Relaxed structures: GaAlSb2

Biaxial strain was applied to GaAlSb2 in the (11-20) plane. Positive strain is tensile. The atoms and the rest of the lattice relaxed, so that the only stress is the imposed one.

GaAlSb2 (P3m1), -1.5% biaxial strain in the (11-20) plane, relaxed in PBE (VASP):
{"group": "Cm", "cell": {"a": 7.487, "b": 4.431, "c": 7.114, "beta": 90.0}, "sites": [["Al", "2a", 0.4998, 0.5, 0.4987], ["Ga", "2a", 0.167, 0.5, 0.9999], ["Sb", "2a", 0.003, 0, 0.8756], ["Sb", "2a", 0.1636, 0.5, 0.3755]]}

GaAlSb2 (P3m1), -3% biaxial strain in the (11-20) plane, relaxed in PBE (VASP):
{"group": "Cm", "cell": {"a": 7.373, "b": 4.483, "c": 7.005, "beta": 90.0}, "sites": [["Al", "2a", 0.4985, 0.5, 0.4976], ["Ga", "2a", 0.1684, 0.5, 0.9989], ["Sb", "2a", 0.0079, 0, 0.8766], ["Sb", "2a", 0.1586, 0.5, 0.3766]]}

GaAlSb2 (P3m1), -4.5% biaxial strain in the (11-20) plane, relaxed in PBE (VASP):
{"group": "Cm", "cell": {"a": 7.259, "b": 4.546, "c": 6.897, "beta": 90.0}, "sites": [["Al", "2a", 0.4928, 0.5, 0.4963], ["Ga", "2a", 0.1743, 0.5, 0.998], ["Sb", "2a", 0.0176, 0, 0.8776], ["Sb", "2a", 0.1486, 0.5, 0.3779]]}

GaAlSb2 (P3m1), -4.5% biaxial strain in the (11-20) plane, other dimensions held, relaxed in PBE (VASP):
{"group": "Cm", "cell": {"a": 7.259, "b": 4.389, "c": 6.897, "beta": 90.0}, "sites": [["Al", "2a", 0.4948, 0.5, 0.4978], ["Ga", "2a", 0.1722, 0.5, 0.9991], ["Sb", "2a", 0.0112, 0, 0.8765], ["Sb", "2a", 0.1552, 0.5, 0.3764]]}
